Tm2Mn2In (P4/mbm)

The starting structure is that of Nd2Ni2In (Pbam), with Nd replaced by Tm, and Ni replaced by Mn.

Method
VASP relaxed the atoms and the lattice in PBE, with PBE PAW potentials (Mn_pv, In_d, Tm_3), a 520 eV cutoff, Gaussian smearing of 0.1 eV and 4×4×7 k-points along the computed cell's own vectors. The spins are collinear and spin–orbit coupling is left out, so no moment has an orbital part. An atom's moment is the part within a sphere round it, so the atoms' moments needn't add up to the cell's. In a test, such moments on V to Ni lay typically 0.2 to 0.4 μB from measured ordered moments. In a test, a search of spin orders like the one below ended with antiparallel spins for three in four known antiferromagnets, and with parallel ones for seven in eight ferromagnets.

Computing times, on virtual CPUs of a shared Intel Xeon server
Method | k-points | Work | Runs | Total CPU time
PBE (VASP) | 4×4×7 | 1 cell of 10 atoms, relaxed | 7 | 7.5 h
A total includes any relaxation, mostly from another method's geometry, and further runs for band edges, spin states, other properties or references, whose cells and meshes can differ.

The 4f electrons of Tm are frozen in the core, as in Tm³⁺, so no computed moment includes theirs. By Hund's rules the free ion has 7 μB, from spin and orbit together, and a crystal's field can lower that. The PBE formation energy is against the pure elements, each relaxed by the same method, and has no fitted corrections. In a test on known compounds, such values lay typically 0.05 eV per atom from measured enthalpies, and over 0.18 in one case of ten. It doesn't show whether the crystal is stable against other compounds.

Results
Net spin moment of the 10-atom cell, without the 4f electrons of Tm: PBE gives 9.97 μB
Formation energy: PBE gives −0.055 eV/atom
Volume: PBE gives 21.08 Å³ per atom

In PBE the state given has parallel spins, and no gap or one of under 0.1 eV. Its spins started with sizes of 4 μB on Mn. The crystal was first relaxed from a start with parallel spins, and two other patterns of signs were then tried at that geometry. The first state is the one given. The nearest other had antiparallel spins that cancel, and lay 59 meV per atom of Mn above it. An order that wasn't tried may lie lower. The relaxation kept the symmetry of the atoms and their starting spins. Any distortions of under 0.02 Å were then averaged out. The crystal started in the space group Pbam and ended in P4/mbm.

Structure
The crystal is tetragonal, P4/mbm (No. 127), with a = 7.261 Å, c = 3.998 Å. These and the sites are of the conventional cell, and the computed one has 10 atoms.

Element | Site | Position | Spin moment in PBE, without the 4f electrons of Tm (μB)
Mn | 4g | 0.3789, 0.1211, 0 | 2.88
In | 2a | 0, 0, 0 | −0.09
Tm | 4h | 0.1705, 0.3295, 1/2 | −0.34